Relaxed structures: In3Ga5N8

One point defect at a time was put into In3Ga5N8: N vacancy (site 4 of 6); Ga vacancy (site 3 of 3); H interstitial. The perfect cell has 32 atoms. Its lattice was held, and the atoms relaxed.

In3Ga5N8 (Cm), relaxed in r2SCAN:
{"group": "Cm", "cell": {"a": 10.771, "b": 6.619, "c": 5.763, "beta": 90.0}, "sites": [["Ga", "2a", 0, 0.5, 0.1773], ["Ga", "4b", 0.0003, 0.2524, 0.6602], ["Ga", "4b", 0.2491, 0.2477, 0.3366], ["In", "2a", 0.2444, 0.5, 0.8313], ["In", "2a", 0.2543, 0, 0.8302], ["In", "2a", 0.4976, 0.5, 0.1703], ["N", "2a", 0.1862, 0.5, 0.1893], ["N", "2a", 0.1957, 0, 0.1829], ["N", "2a", 0.4451, 0.5, 0.8088], ["N", "2a", 0.4555, 0, 0.8408], ["N", "4b", 0.1796, 0.2473, 0.6434], ["N", "4b", 0.4317, 0.2336, 0.3444]]}

In3Ga5N8 (Cm), relaxed in PBEsol:
{"group": "Cm", "cell": {"a": 10.768, "b": 6.61, "c": 5.755, "beta": 90.01}, "sites": [["Ga", "2a", 0, 0.5, 0.1768], ["Ga", "4b", 0.0002, 0.2525, 0.6604], ["Ga", "4b", 0.2492, 0.248, 0.3364], ["In", "2a", 0.2448, 0.5, 0.8316], ["In", "2a", 0.2543, 0, 0.8303], ["In", "2a", 0.4978, 0.5, 0.1703], ["N", "2a", 0.186, 0.5, 0.1889], ["N", "2a", 0.1956, 0, 0.1828], ["N", "2a", 0.4449, 0.5, 0.8093], ["N", "2a", 0.4551, 0, 0.8405], ["N", "4b", 0.1796, 0.2474, 0.6439], ["N", "4b", 0.4317, 0.2339, 0.3441]]}

A neutral N vacancy (site 4 of 6) in In3Ga5N8 (Cm), 32-atom cell, relaxed in r2SCAN:
31
Lattice="0 -6.6185 0 -5.3853 3.3093 -5.7632 5.3854 -3.3093 -5.7633" pbc="T T T"
Ga 0.027 -3.303 -10.495
In 0.003 -0.015 -10.541
N -0.699 -4.859 -9.54
N -0.733 -1.768 -9.541
N 1.96 -4.981 -7.83
N -3.425 -1.659 -7.776
N 1.921 -1.64 -7.82
Ga 0.028 -4.946 -7.708
Ga -0.02 -1.67 -7.711
N -0.618 0.011 -6.875
In -2.664 -3.432 -6.819
In -2.821 0.184 -6.834
In 2.706 -6.632 -6.722
N -0.463 -3.312 -6.672
In 2.626 -3.303 -6.723
In -0.06 0.001 -4.792
N 2.087 -6.623 -4.655
N -3.251 -3.313 -4.745
Ga -0.005 -3.314 -4.736
N -3.364 0.016 -4.708
N 2.013 -3.285 -4.622
Ga -2.706 -1.663 -3.864
Ga 2.743 -8.243 -3.834
Ga 2.692 -4.974 -3.795
Ga -2.7 -4.943 -3.826
N -0.732 -4.855 -3.766
N -0.721 -1.769 -3.765
Ga 0.021 -4.963 -1.96
Ga -0.1 -1.715 -1.929
N -0.569 -0.022 -1.105
N -0.495 -3.34 -0.902

A neutral N vacancy (site 4 of 6) in In3Ga5N8 (Cm), 32-atom cell, relaxed in PBEsol:
31
Lattice="0 -6.6099 0 -5.3832 3.305 -5.7539 5.3847 -3.305 -5.7553" pbc="T T T"
Ga 0.028 -3.297 -10.481
In 0.007 -0.013 -10.522
N -0.7 -4.854 -9.525
N -0.731 -1.763 -9.527
N 1.963 -4.974 -7.815
N -3.422 -1.658 -7.763
N 1.921 -1.638 -7.804
Ga 0.029 -4.94 -7.695
Ga -0.021 -1.669 -7.697
N -0.617 0.011 -6.861
In -2.671 -3.434 -6.809
In -2.809 0.178 -6.821
In 2.711 -6.623 -6.711
N -0.475 -3.31 -6.665
In 2.633 -3.298 -6.71
In -0.053 0.003 -4.785
N 2.088 -6.616 -4.65
N -3.25 -3.309 -4.737
Ga -0.008 -3.312 -4.734
N -3.365 0.016 -4.702
N 2.006 -3.285 -4.619
Ga -2.702 -1.659 -3.859
Ga 2.738 -8.24 -3.827
Ga 2.692 -4.967 -3.793
Ga -2.699 -4.94 -3.819
N -0.733 -4.851 -3.762
N -0.717 -1.764 -3.762
Ga 0.022 -4.953 -1.957
Ga -0.1 -1.705 -1.926
N -0.568 -0.016 -1.098
N -0.491 -3.33 -0.904

A neutral Ga vacancy (site 3 of 3) in In3Ga5N8 (Cm), 32-atom cell, spin-polarized, relaxed in r2SCAN:
31
Lattice="0 -6.6185 0 -5.3853 3.3093 -5.7632 5.3854 -3.3093 -5.7633" pbc="T T T"
In -0.04 -0.026 -10.552
Ga -0.008 -3.344 -10.448
N -0.731 -4.892 -9.492
N -0.737 -1.775 -9.532
N 1.928 -4.986 -7.803
N -3.434 -1.665 -7.839
N 1.915 -1.604 -7.817
N -3.187 1.684 -7.83
Ga -0.018 -4.97 -7.691
Ga -0.005 -1.655 -7.711
In 2.804 -6.602 -6.761
In 2.63 -3.292 -6.764
N -0.627 -0.006 -6.84
In -2.645 -3.259 -6.713
N -0.472 -3.308 -6.686
In -2.815 -0.016 -6.693
In 0.001 -6.588 -4.774
Ga 0.027 -3.341 -4.764
N 2.117 -6.611 -4.728
N -3.302 -3.316 -4.704
N 2.004 -3.318 -4.688
N -3.4 0.009 -4.637
N -0.847 -1.766 -4.068
Ga 2.698 -8.262 -3.895
Ga 2.699 -4.98 -3.833
Ga -2.71 -4.94 -3.81
N -0.739 -4.843 -3.786
Ga -2.766 -1.67 -3.815
Ga 0.035 -4.929 -1.992
N -0.653 0.203 -1.021
N -0.494 -3.538 -0.777

A neutral Ga vacancy (site 3 of 3) in In3Ga5N8 (Cm), 32-atom cell, spin-polarized, relaxed in PBEsol:
31
Lattice="0 -6.6099 0 -5.3832 3.305 -5.7539 5.3847 -3.305 -5.7553" pbc="T T T"
In -0.03 -0.022 -10.535
Ga 0.002 -3.336 -10.438
N -0.73 -4.883 -9.486
N -0.734 -1.77 -9.523
N 1.931 -4.977 -7.798
N -3.427 -1.661 -7.823
N 1.916 -1.605 -7.806
N -3.241 1.68 -7.813
Ga -0.016 -4.959 -7.681
Ga -0.01 -1.656 -7.699
N -0.62 -0.002 -6.836
In 2.797 -6.592 -6.749
In -2.65 -3.274 -6.713
N -0.475 -3.305 -6.682
In 2.639 -3.29 -6.749
In -2.805 -0.001 -6.693
In -0.005 -6.602 -4.758
N 2.115 -6.602 -4.724
N -3.296 -3.312 -4.698
Ga 0.017 -3.316 -4.746
N 2.003 -3.313 -4.685
N -3.396 0.008 -4.636
N -0.825 -1.762 -4.022
Ga 2.684 -8.253 -3.866
Ga 2.695 -4.971 -3.833
Ga -2.702 -4.937 -3.811
N -0.735 -4.844 -3.786
Ga -2.724 -1.667 -3.818
Ga 0.039 -4.925 -1.997
N -0.654 0.208 -1.011
N -0.51 -3.541 -0.778

A neutral H interstitial in In3Ga5N8 (Cm), 32-atom cell, relaxed in r2SCAN:
33
Lattice="0 -6.6185 0 -5.3853 3.3093 -5.7632 5.3854 -3.3093 -5.7633" pbc="T T T"
In -0.003 -6.601 -10.564
Ga -0.124 -3.292 -10.566
N -0.729 -4.846 -9.56
N -0.729 -1.738 -9.56
H 1.616 -3.292 -9.244
N 1.981 -4.958 -7.853
N 1.981 -1.626 -7.853
N -3.428 -1.645 -7.815
N -3.428 1.679 -7.815
Ga 0.041 -4.927 -7.747
Ga 0.041 -1.657 -7.747
N -0.521 0.017 -6.893
In -2.596 -3.292 -6.778
In -2.677 0.017 -6.761
In 2.728 -6.601 -6.742
N -0.426 -3.292 -6.709
In 2.686 -3.292 -6.739
In 0.005 -6.601 -4.801
N -3.255 -3.292 -4.753
Ga 0.061 -3.292 -4.779
N 2.136 -6.601 -4.701
N 2.04 -3.292 -4.689
N -3.47 0.017 -4.47
Ga 2.696 -8.252 -3.829
Ga 2.696 -4.951 -3.829
Ga -2.607 -4.836 -3.834
N -0.678 -4.826 -3.799
N -0.678 -1.759 -3.799
Ga -2.607 -1.748 -3.834
Ga 0.033 -4.93 -1.968
Ga 0.033 -1.655 -1.968
N -0.551 0.017 -1.122
N -0.479 -3.292 -0.952

A neutral H interstitial in In3Ga5N8 (Cm), 32-atom cell, relaxed in PBEsol:
33
Lattice="0 -6.6099 0 -5.3832 3.305 -5.7539 5.3847 -3.305 -5.7553" pbc="T T T"
Ga -0.118 -3.288 -10.552
In 0.001 -6.593 -10.55
N -0.727 -4.842 -9.549
N -0.727 -1.733 -9.549
H 1.614 -3.288 -9.192
N 1.982 -4.951 -7.841
N -3.426 -1.642 -7.801
N 1.982 -1.625 -7.841
N -3.426 1.676 -7.801
Ga 0.041 -4.92 -7.737
Ga 0.041 -1.656 -7.737
N -0.522 0.017 -6.882
In -2.594 -3.288 -6.769
In 2.729 -6.593 -6.733
N -0.431 -3.288 -6.702
In 2.691 -3.288 -6.729
In -2.672 0.017 -6.745
In 0.008 -6.593 -4.796
N -3.255 -3.288 -4.751
Ga 0.061 -3.288 -4.778
N 2.135 -6.593 -4.695
N 2.038 -3.288 -4.687
N -3.476 0.017 -4.447
Ga 2.697 -8.243 -3.825
Ga 2.697 -4.942 -3.825
Ga -2.604 -4.834 -3.834
N -0.676 -4.821 -3.798
N -0.676 -1.755 -3.798
Ga -2.604 -1.742 -3.834
Ga 0.032 -4.923 -1.965
Ga 0.032 -1.653 -1.965
N -0.552 0.017 -1.119
N -0.483 -3.288 -0.954
